Tetragonal Mg4Pd5Bi from first principles

The starting structure is a calculated one from the Alexandria database (agm006121192).

How was it computed?
We optimised the atoms and lattice with plane-wave r2SCAN in VASP, keeping the symmetry. For comparison we relaxed it with PBEsol (VASP) and the machine-learned potential MACE-MPA-0.

Computing times, on virtual CPUs of a shared Intel Xeon server
Method | k-points | One run
r2SCAN (VASP) | 9×9×2 | 4.3 min on 1 CPU
PBEsol (VASP) | 9×9×2 | 2.2 min on 1 CPU
TM (VASP) | 9×9×2 | 4 min on 1 CPU
MACE-MPA-0 | n/a | under 1 s on 1 CPU
One run is the wall time to compute the 10-atom cell from scratch, at fixed geometry with those k-points, plus any analysis of its bands, orbitals and charges, which differs between methods.

The density of states is a broadened average over interpolated bands, and can be 20% or more from the value at the Fermi level itself.

Where are the atoms?
The crystal is tetragonal (P4/mmm). Its primitive cell in fractional coordinates:
a, b, c = 3.227, 3.227, 16.162 Å; α, β, γ = 90°, 90°, 90°
Mg 0 0 0.0943
Mg 0 0 0.9057
Mg 0 0 0.2846
Mg 0 0 0.7154
Pd 0.5 0.5 0
Pd 0.5 0.5 0.1879
Pd 0.5 0.5 0.8121
Pd 0.5 0.5 0.3741
Pd 0.5 0.5 0.6259
Bi 0 0 0.5

What does the calculation predict?
Property | Method and value
Formation energy (eV/atom) | r2SCAN gives −0.608, PBEsol gives −0.600, MACE-MPA-0 gives −0.631
Volume per atom (Å³) | r2SCAN gives 16.83, PBEsol gives 16.59, MACE-MPA-0 gives 17.26
Bulk modulus (GPa) | PBEsol gives 106, MACE-MPA-0 gives 89
Density of states at E_F (states/eV per atom) | r2SCAN gives 0.36, PBEsol gives 0.38
Shear modulus (GPa) | PBEsol gives 29, MACE-MPA-0 gives 28
Highest phonon at Γ (cm⁻¹) | PBEsol gives 323, MACE-MPA-0 gives 283

It has no band gap in r2SCAN.

What is known of its stability?
At 0 K, PBEsol finds no imaginary vibration at the zone centre.